Computed properties of TiGe3Te8 (P2)

This crystal was built from GeO2 (Pbcn) by replacing O by Te, then replacing 25% of the Ge by Ti in an ordered pattern.

The geometry is from r2SCAN (500 eV cutoff) under symmetry constraints. Values from the hybrid HSE06, PBEsol and the machine-learned potential MACE-MPA-0 follow a separate relaxation.

Computing times, on virtual CPUs of a shared AMD EPYC server
Method | k-points | One run
r2SCAN | 6×4×4 | 1.9 min on 2 CPUs
PBEsol | 6×4×4 | 2.1 min on 1 CPU
r2SCAN+SOC | 6×4×4 | 2.9 min on 8 CPUs
HSE06 | 6×4×4 | 2.6 min on 8 CPUs
MACE-MPA-0 | n/a | under 1 s on 1 CPU
One run is the wall time to compute the 12-atom cell from scratch, at fixed geometry with those k-points, plus any analysis of its bands, orbitals and charges, which differs between methods.

HSE06 tends to make a metal's bands too wide and its moments too large, so a GGA is often nearer to measurement. The density of states is a broadened average over interpolated bands, and can be 20% or more from the value at the Fermi level itself.

Monoclinic, P2 (No. 3), with a = 5.969 Å, b = 7.847 Å, c = 7.693 Å, β = 91.9°
Te 2e (0.690, 0.099, 0.222), 2e (0.259, 0.904, 0.329), 2e (0.173, 0.385, 0.291), 2e (0.187, 0.611, 0.792)
Ti 1b (0, 0.123, 1/2)
Ge 1a (0, 0.890, 0), 1c (1/2, 0.368, 0), 1d (1/2, 0.622, 1/2)

At 0 K, r2SCAN finds it unstable, with imaginary vibration at the zone centre (down to 47i cm⁻¹), though PBEsol finds no imaginary vibration at the zone centre.

Property | Method and value
Formation energy (eV/atom) | r2SCAN gives −0.077, HSE06 gives −0.084, PBEsol gives −0.103, MACE-MPA-0 gives −0.148
Volume per atom (Å³) | r2SCAN gives 30.01, HSE06 gives 29.69, PBEsol gives 28.30, MACE-MPA-0 gives 29.83
Bulk modulus (GPa) | PBEsol gives 42, MACE-MPA-0 gives 32
Density of states within 0.4 eV of E_F (states/eV per atom) | r2SCAN gives 0.44, HSE06 gives 0.26, PBEsol gives 0.51
Shear modulus (GPa) | PBEsol gives 11, MACE-MPA-0 gives 10
Debye temperature from elasticity (K) | PBEsol gives 148, MACE-MPA-0 gives 138

It has no band gap in r2SCAN, and the states at the Fermi level are mainly Te p and Ti d. It has none in HSE06 either.